Relaxed structures: Mg4CdZnSe6

One point defect at a time was put into Mg4CdZnSe6: Mg vacancy (site 1 of 2); Se vacancy (site 4 of 4). The perfect cell has 24 atoms. Its lattice was held, and the atoms relaxed.

Mg4CdZnSe6 (P2/m), relaxed in r2SCAN:
{"group": "P2/m", "cell": {"a": 6.731, "b": 3.883, "c": 9.494, "beta": 90.08}, "sites": [["Cd", "1a", 0, 0, 0], ["Mg", "2m", 0.3337, 0, 0.6638], ["Mg", "2n", 0.1669, 0.5, 0.332], ["Se", "1c", 0, 0, 0.5], ["Se", "1h", 0.5, 0.5, 0.5], ["Se", "2m", 0.3424, 0, 0.1647], ["Se", "2n", 0.1768, 0.5, 0.8295], ["Zn", "1e", 0.5, 0.5, 0]]}

A neutral Mg vacancy (site 1 of 2) in Mg4CdZnSe6 (P2/m), 24-atom cell, relaxed in r2SCAN:
23
Lattice="0 -7.7659 0 6.7305 -3.883 0.0048 0.0068 3.883 9.4942" pbc="T T T"
Zn 3.358 -1.941 0.002
Se 4.453 -7.815 1.577
Se 1.191 -5.824 1.605
Se 4.453 -3.833 1.577
Se 1.225 -1.941 1.591
Mg 5.606 -5.824 3.213
Mg 5.643 -1.941 3.237
Mg 2.231 -3.917 3.257
Mg 2.231 0.034 3.257
Se 6.721 -7.738 4.73
Se 3.407 -5.824 4.709
Se 6.721 -3.911 4.73
Se 3.355 -1.941 4.753
Mg 4.493 -7.738 6.24
Mg 4.493 -3.91 6.24
Mg 1.112 -1.941 6.299
Se 5.562 -5.824 7.872
Se 5.409 -1.941 7.944
Se 2.358 -3.835 7.986
Se 2.358 -0.048 7.986
Zn 3.326 -1.941 9.423
Cd 0.011 0.03 9.45
Cd 0.011 3.853 9.45

A neutral Mg vacancy (site 1 of 2) in Mg4CdZnSe6 (P2/m), 24-atom cell, relaxed in PBEsol:
23
Lattice="0 -7.725 0 6.6915 -3.8625 0.0067 0.0095 3.8625 9.4324" pbc="T T T"
Se 4.427 -7.771 1.554
Se 1.174 -5.794 1.572
Se 4.427 -3.817 1.554
Se 1.231 -1.931 1.56
Mg 5.581 -5.794 3.206
Mg 2.215 -3.895 3.229
Mg 5.613 -1.931 3.212
Mg 2.215 0.033 3.229
Se 6.693 -7.705 4.716
Se 3.371 -5.794 4.682
Se 6.693 -3.882 4.716
Se 3.337 -1.931 4.714
Mg 4.466 -7.699 6.194
Mg 4.466 -3.888 6.194
Mg 1.113 -1.931 6.274
Se 5.514 -5.794 7.84
Se 2.352 -3.809 7.947
Se 5.369 -1.931 7.905
Se 2.352 -0.054 7.947
Zn 3.36 -5.794 9.428
Zn 3.315 -1.931 9.392
Cd 0.013 0.034 9.379
Cd 0.013 3.828 9.379

A neutral Se vacancy (site 4 of 4) in Mg4CdZnSe6 (P2/m), 24-atom cell, relaxed in r2SCAN:
{"group": "C2/m", "cell": {"a": 13.461, "b": 7.766, "c": 11.63, "beta": 125.28}, "sites": [["Cd", "4g", 0, 0.2525, 0], ["Mg", "4i", 0.0825, 0.5, 0.3311], ["Mg", "4i", 0.0833, 0, 0.3276], ["Mg", "8j", 0.1659, 0.253, 0.665], ["Se", "2d", 0, 0.5, 0.5], ["Se", "4f", 0.25, 0.25, 0.5], ["Se", "4i", 0.1739, 0, 0.1687], ["Se", "4i", 0.1782, 0.5, 0.1753], ["Se", "8j", 0.0858, 0.2489, 0.8307], ["Zn", "4i", 0.2454, 0, 0.9949]]}

A neutral Se vacancy (site 4 of 4) in Mg4CdZnSe6 (P2/m), 24-atom cell, relaxed in PBEsol:
{"group": "C2/m", "cell": {"a": 13.383, "b": 7.725, "c": 11.554, "beta": 125.28}, "sites": [["Cd", "4g", 0, 0.2524, 0], ["Mg", "4i", 0.0819, 0.5, 0.3297], ["Mg", "4i", 0.0832, 0, 0.3257], ["Mg", "8j", 0.166, 0.2533, 0.665], ["Se", "2d", 0, 0.5, 0.5], ["Se", "4f", 0.25, 0.25, 0.5], ["Se", "4i", 0.1736, 0, 0.1667], ["Se", "4i", 0.178, 0.5, 0.1733], ["Se", "8j", 0.0868, 0.2489, 0.8325], ["Zn", "4i", 0.2467, 0, 0.9959]]}
